Crystal record: ScTaGa2Si2 (C2)

The starting structure is that of TiSi2 (Fddd), with half of the Si replaced by Ga and Ti replaced by equal parts of Sc and Ta in one ordered arrangement.

PBE: plane-wave DFT (GPAW), gave the structure
PET-OMAD-S: machine-learned potential, relaxed for itself

Computing times, on virtual CPUs of a shared server
Method | k-points | One run
PBE (GPAW) | 9×9×8 | 2.4 min on 4 CPUs
PET-OMAD-S | n/a | under 1 s on 1 CPU
One run is the wall time to compute the 6-atom cell from scratch, at fixed geometry with those k-points, plus any analysis of its bands, orbitals and charges, which differs between methods.

The density of states is a broadened average over interpolated bands, and can be 20% or more from the value at the Fermi level itself.

The crystal is monoclinic (C2). Its primitive cell in extended XYZ format, in Å:
6
Lattice="2.5364 -4.3383 -0.0281 2.5364 4.3383 -0.0281 -2.5858 0 4.5694" pbc="T T T"
Si 2.536 -2.881 -0.028
Si 1.244 3.632 2.257
Sc 1.244 -2.214 2.257
Ga 2.536 2.947 -0.028
Ga 1.244 0.708 2.257
Ta 2.536 -0.023 -0.028

Method | Formation energy (eV/atom) | Volume per atom (Å³) | Bulk modulus (GPa) | Density of states at E_F (states/eV per atom)
PBE | −0.274 | 16.66 | n/a | 0.64
PET-OMAD-S | −0.358 | 15.93 | 121 | n/a

It has no band gap in PBE, and the states at the Fermi level are mainly Ta d and Sc d.

At 0 K, PET-OMAD-S finds no imaginary vibration in a supercell of 48 atoms.